Relaxed structures: LaBr2I

Superlattices of LaBr2I and LaCl2I were built with (010) interfaces. Each has n planes of Br and then n of Cl, and n was varied. Indices refer to the conventional cell of the ordered crystal (P21/m). Each stands free: its atoms and lattice relaxed, so the two kinds of layer share one in-plane lattice. The two pure crystals are given unstrained, in the same structure.

LaBr2I (P21/m), relaxed in HSE06:
{"group": "P2_1/m", "cell": {"a": 8.015, "b": 4.566, "c": 8.38, "beta": 116.74}, "sites": [["Br", "2e", 0.0983, 0.75, 0.6842], ["Br", "2e", 0.4006, 0.25, 0.5931], ["I", "2e", 0.2217, 0.25, 0.0779], ["La", "2e", 0.1722, 0.75, 0.3395]]}

LaBr2I (P21/m), relaxed in PBEsol:
{"group": "P2_1/m", "cell": {"a": 7.848, "b": 4.517, "c": 8.228, "beta": 117.0}, "sites": [["Br", "2e", 0.1035, 0.75, 0.6867], ["Br", "2e", 0.4023, 0.25, 0.5964], ["I", "2e", 0.2231, 0.25, 0.0756], ["La", "2e", 0.1709, 0.75, 0.3388]]}

LaBr2I (P21/m), relaxed in r2SCAN:
{"group": "P2_1/m", "cell": {"a": 7.983, "b": 4.579, "c": 8.387, "beta": 116.34}, "sites": [["Br", "2e", 0.0992, 0.75, 0.6842], ["Br", "2e", 0.3996, 0.25, 0.5934], ["I", "2e", 0.225, 0.25, 0.0767], ["La", "2e", 0.1726, 0.75, 0.3387]]}

LaBrClI (Pm), 1 + 1 superlattice, relaxed in HSE06:
{"group": "Pm", "cell": {"a": 7.727, "b": 4.51, "c": 8.252, "beta": 115.71}, "sites": [["Br", "1a", 0.108, 0, 0.691], ["Br", "1a", 0.6033, 0, 0.3997], ["Cl", "1b", 0.3984, 0.5, 0.5726], ["Cl", "1b", 0.9208, 0.5, 0.3337], ["I", "1a", 0.7585, 0, 0.9245], ["I", "1b", 0.219, 0.5, 0.0739], ["La", "1a", 0.1702, 0, 0.3438], ["La", "1b", 0.8217, 0.5, 0.6607]]}

LaBrClI (Pm), 1 + 1 superlattice, relaxed in PBEsol:
{"group": "Pm", "cell": {"a": 7.56, "b": 4.463, "c": 8.1, "beta": 115.95}, "sites": [["Br", "1a", 0.1138, 0, 0.6944], ["Br", "1a", 0.602, 0, 0.3959], ["Cl", "1b", 0.3993, 0.5, 0.5752], ["Cl", "1b", 0.9154, 0.5, 0.3317], ["I", "1a", 0.7572, 0, 0.9273], ["I", "1b", 0.2211, 0.5, 0.0722], ["La", "1a", 0.1681, 0, 0.3425], ["La", "1b", 0.823, 0.5, 0.6607]]}

LaBrClI (Pm), 1 + 1 superlattice, relaxed in r2SCAN:
{"group": "Pm", "cell": {"a": 7.675, "b": 4.528, "c": 8.241, "beta": 115.22}, "sites": [["Br", "1a", 0.1095, 0, 0.6908], ["Br", "1a", 0.6049, 0, 0.3996], ["Cl", "1b", 0.3976, 0.5, 0.5732], ["Cl", "1b", 0.9193, 0.5, 0.3332], ["I", "1a", 0.7543, 0, 0.9265], ["I", "1b", 0.2231, 0.5, 0.0727], ["La", "1a", 0.17, 0, 0.3424], ["La", "1b", 0.8213, 0.5, 0.6615]]}

LaBrClI (P-1), 2 + 2 superlattice, relaxed in PBEsol:
{"group": "P-1", "cell": {"a": 7.579, "b": 8.069, "c": 8.956, "alpha": 89.85, "beta": 89.81, "gamma": 64.05}, "sites": [["Br", "2i", 0.1081, 0.3117, 0.8718], ["Br", "2i", 0.3997, 0.3997, 0.1251], ["Cl", "2i", 0.0876, 0.3262, 0.3773], ["Cl", "2i", 0.3984, 0.4211, 0.6256], ["I", "2i", 0.2299, 0.9266, 0.1307], ["I", "2i", 0.2334, 0.93, 0.6182], ["La", "2i", 0.1692, 0.6641, 0.8693], ["La", "2i", 0.1764, 0.6534, 0.3807]]}

LaBrClI (P-1), 2 + 2 superlattice, relaxed in r2SCAN:
{"group": "P-1", "cell": {"a": 7.684, "b": 8.203, "c": 9.095, "alpha": 89.86, "beta": 89.81, "gamma": 64.81}, "sites": [["Br", "2i", 0.1042, 0.315, 0.8713], ["Br", "2i", 0.398, 0.4029, 0.1258], ["Cl", "2i", 0.0842, 0.328, 0.378], ["Cl", "2i", 0.3955, 0.4234, 0.6248], ["I", "2i", 0.2318, 0.9272, 0.1308], ["I", "2i", 0.2364, 0.9287, 0.6181], ["La", "2i", 0.1703, 0.6648, 0.869], ["La", "2i", 0.1784, 0.6538, 0.3808]]}

LaBrClI (Pm), 3 + 3 superlattice, relaxed in HSE06:
{"group": "Pm", "cell": {"a": 7.742, "b": 13.583, "c": 8.215, "beta": 115.72}, "sites": [["Br", "1b", 0.4005, 0.5, 0.5922], ["Br", "1b", 0.9001, 0.5, 0.3171], ["Br", "2c", 0.1043, 0.3289, 0.6869], ["Br", "2c", 0.6013, 0.3299, 0.4031], ["Cl", "1a", 0.0845, 0, 0.6739], ["Cl", "1a", 0.6052, 0, 0.4205], ["Cl", "2c", 0.3967, 0.1636, 0.5764], ["Cl", "2c", 0.9178, 0.1625, 0.3302], ["I", "1a", 0.7611, 0, 0.9262], ["I", "1b", 0.2225, 0.5, 0.0743], ["I", "2c", 0.2278, 0.1595, 0.0733], ["I", "2c", 0.7691, 0.3269, 0.9257], ["La", "1a", 0.176, 0, 0.3506], ["La", "1b", 0.829, 0.5, 0.6655], ["La", "2c", 0.1709, 0.3269, 0.3385], ["La", "2c", 0.8226, 0.1608, 0.6556]]}

LaBrClI (Pm), 3 + 3 superlattice, relaxed in PBEsol:
{"group": "Pm", "cell": {"a": 7.578, "b": 13.436, "c": 8.066, "beta": 115.97}, "sites": [["Br", "1b", 0.4005, 0.5, 0.595], ["Br", "1b", 0.8951, 0.5, 0.3135], ["Br", "2c", 0.1095, 0.329, 0.6904], ["Br", "2c", 0.6007, 0.3302, 0.3997], ["Cl", "1a", 0.0896, 0, 0.6761], ["Cl", "1a", 0.6023, 0, 0.4166], ["Cl", "2c", 0.3986, 0.1639, 0.5798], ["Cl", "2c", 0.9128, 0.1626, 0.3281], ["I", "1a", 0.7607, 0, 0.9298], ["I", "1b", 0.2253, 0.5, 0.0735], ["I", "2c", 0.2293, 0.1595, 0.0709], ["I", "2c", 0.7668, 0.3268, 0.9273], ["La", "1a", 0.1751, 0, 0.3498], ["La", "1b", 0.8304, 0.5, 0.6659], ["La", "2c", 0.1694, 0.3269, 0.3377], ["La", "2c", 0.8235, 0.1608, 0.656]]}

LaBrClI (Pm), 3 + 3 superlattice, relaxed in r2SCAN:
{"group": "Pm", "cell": {"a": 7.685, "b": 13.642, "c": 8.202, "beta": 115.22}, "sites": [["Br", "1b", 0.3994, 0.5, 0.5923], ["Br", "1b", 0.899, 0.5, 0.3167], ["Br", "2c", 0.1056, 0.3286, 0.687], ["Br", "2c", 0.6027, 0.3296, 0.4029], ["Cl", "1a", 0.0864, 0, 0.6741], ["Cl", "1a", 0.606, 0, 0.4196], ["Cl", "2c", 0.3958, 0.1634, 0.5772], ["Cl", "2c", 0.9161, 0.1622, 0.3299], ["I", "1a", 0.7569, 0, 0.9279], ["I", "1b", 0.227, 0.5, 0.0727], ["I", "2c", 0.232, 0.1593, 0.0719], ["I", "2c", 0.7648, 0.3266, 0.9276], ["La", "1a", 0.1766, 0, 0.3497], ["La", "1b", 0.8292, 0.5, 0.6668], ["La", "2c", 0.1707, 0.3267, 0.3371], ["La", "2c", 0.822, 0.1606, 0.6565]]}

LaCl2I (P21/m), relaxed in HSE06:
{"group": "P2_1/m", "cell": {"a": 7.453, "b": 4.476, "c": 8.045, "beta": 114.57}, "sites": [["Cl", "2e", 0.0885, 0.75, 0.6726], ["Cl", "2e", 0.3952, 0.25, 0.5802], ["I", "2e", 0.2391, 0.25, 0.0687], ["La", "2e", 0.176, 0.75, 0.3436]]}

LaCl2I (P21/m), relaxed in PBEsol:
{"group": "P2_1/m", "cell": {"a": 7.299, "b": 4.421, "c": 7.912, "beta": 114.79}, "sites": [["Cl", "2e", 0.0937, 0.75, 0.6759], ["Cl", "2e", 0.3956, 0.25, 0.5832], ["I", "2e", 0.2417, 0.25, 0.0672], ["La", "2e", 0.1744, 0.75, 0.3428]]}

LaCl2I (P21/m), relaxed in r2SCAN:
{"group": "P2_1/m", "cell": {"a": 7.388, "b": 4.494, "c": 8.029, "beta": 114.04}, "sites": [["Cl", "2e", 0.0906, 0.75, 0.6733], ["Cl", "2e", 0.3937, 0.25, 0.5806], ["I", "2e", 0.2443, 0.25, 0.0671], ["La", "2e", 0.1759, 0.75, 0.3421]]}
